Crystal record: TiSnZrS3Se3 (R3)

This crystal was modelled from Hf2ZrS3Se3 (R3; itself made from HfSSe by substitution) by replacing 50% of the Hf by Ti in an ordered pattern, then replacing Hf by Sn.

r2SCAN+D3(BJ): meta-GGA DFT (VASP), gave the structure
HSE06+D3(BJ): hybrid DFT (VASP), at the r2SCAN+D3(BJ) geometry
rev-vdW-DF2: plane-wave DFT (VASP), relaxed for itself

Computing times, on virtual CPUs of a shared Intel Xeon server
Method | k-points | One run
r2SCAN+D3(BJ) (VASP) | 6×6×6 | not given
r2SCAN+D3(BJ) (GPAW) | 6×6×6 | 5.8 min on 8 CPUs
rev-vdW-DF2 (VASP) | 6×6×6 | not given
TPSS (VASP) | 6×6×6 | not given
TASK (VASP) | 6×6×6 | not given
SCAN0 (VASP) | 3×3×3 | not given
HSE06+D3(BJ) (VASP) | 6×6×6 | not given
One run is the wall time to compute the 9-atom cell from scratch, at fixed geometry with those k-points, plus any analysis of its bands, orbitals and charges, which differs between methods. HSE06+D3(BJ) (VASP) takes its exact exchange from every second k-point along each axis.

The formation energy's elemental references include the S8 molecule.

Property | r2SCAN+D3(BJ) | HSE06+D3(BJ) | rev-vdW-DF2
Band gap (eV) | 0.35 | 0.77 | 0.00
Formation energy (eV/atom) | −1.160 | n/a | −1.029
Volume per atom (Å³) | 23.38 | n/a | 23.35
Harmonic-mean electron mass (m_e) | 0.736 | n/a | n/a
Harmonic-mean hole mass (m_e) | 0.33 | n/a | n/a

In r2SCAN+D3(BJ) the gap is indirect; the valence edge is mainly Se p and S p. SCAN0 typically makes a semiconductor's gap 0.7 eV too wide. The hybrid SCAN0 in the program VASP disagrees on the band gap, giving 1.61 eV.

At 0 K, the machine-learned potential SevenNet-l3i5+D3(BJ) finds no imaginary vibration in a supercell of 72 atoms.

The crystal is trigonal (R3). Its primitive cell in extended XYZ format, in Å:
9
Lattice="3.176 1.8336 6.0228 -3.176 1.8336 6.0228 0 -3.6673 6.0228" pbc="T T T"
S 1.134 -1.9 7.472
S 1.078 1.932 7.472
S -2.212 -0.033 7.472
Se 1.999 0.079 10.523
Se -0.931 -1.771 10.523
Se -1.068 1.692 10.523
Zr 0 0 6.227
Ti 0 0 12.204
Sn 0 0 17.927